Tetragonal La2Rh4PdAs3 from first principles

La2Rh4PdAs3 was built from La2Rh4NiAs3 (P-4m2) by replacing Ni by Pd.

How was it computed?
Our DFT code relaxed the cell in PBEsol, with our DFT code's soft PAW datasets, plane waves to 420 eV, Gaussian smearing of 0.1 eV. That geometry also served for the hybrid HSE06 (our DFT code). A copy was also relaxed with the machine-learned potential MACE-MPA-0 and r2SCAN (our DFT code).

Computing times, on virtual CPUs of a shared AMD EPYC server
Method | k-points | One run
PBEsol (our DFT code) | 7×7×3 | 33 s on 1 CPU
r2SCAN-L (VASP) | 7×7×3 | not given
r2SCAN (our DFT code) | 7×7×3 | 44 s on 1 CPU
HSE06 (our DFT code) | 7×7×3 | 78 s on 6 CPUs
MACE-MPA-0 | n/a | under 1 s on 1 CPU
PBEsol+DMFT (w2dynamics) | 8×8×4 | not given
One run is the wall time to compute the 10-atom cell from scratch, at fixed geometry with those k-points, plus any analysis of its bands, orbitals and charges, which differs between methods. DMFT's k-points and times are for primitive cells, which can have fewer atoms, and one run covers its bands and all the iterations of its loop.

HSE06 tends to make a metal's bands too wide and its moments too large, so a GGA is often nearer to measurement. The density of states is a broadened average over interpolated bands, and can be 20% or more from the value at the Fermi level itself.

Where are the atoms?
The crystal is tetragonal (P-4m2). Its primitive cell in fractional coordinates:
a, b, c = 4.137, 4.137, 10.571 Å; α, β, γ = 90°, 90°, 90°
Pd 0 0 0
As 0.5 0.5 0
As 0 0.5 0.6296
As 0.5 0 0.3704
Rh 0.5 0.5 0.5
Rh 0 0 0.5
Rh 0 0.5 0.8531
Rh 0.5 0 0.1469
La 0 0.5 0.2378
La 0.5 0 0.7622

What does the calculation predict?
Property | PBEsol | HSE06 | MACE-MPA-0 | r2SCAN
Formation energy (eV/atom) | −0.865 | n/a | −0.883 | −0.950
Volume per atom (Å³) | 18.09 | n/a | 18.81 | 18.56
Density of states at E_F (states/eV per atom) | 0.58 | 0.34 | n/a | 0.52

It has no band gap in PBEsol. It has none in HSE06 either. Dynamical mean-field theory (PBEsol+DMFT in w2dynamics; U = 5.1 eV and J = 0.7 eV on Pd d; U = 4.5 eV and J = 0.67 eV on Rh d; a static U of 2 eV on As p; no 4f states) describes the paramagnet at 600 K. Such results depend on U and J, and some true Mott insulators stay metals. The paramagnet is a Fermi liquid. It has a mass enhancement of 1.1 and no large unscreened d moment.

What is known of its stability?
At 0 K, r2SCAN finds no imaginary vibration at the zone centre, though MACE-MPA-0 finds it unstable, with imaginary vibration at the zone centre (down to 37i cm⁻¹).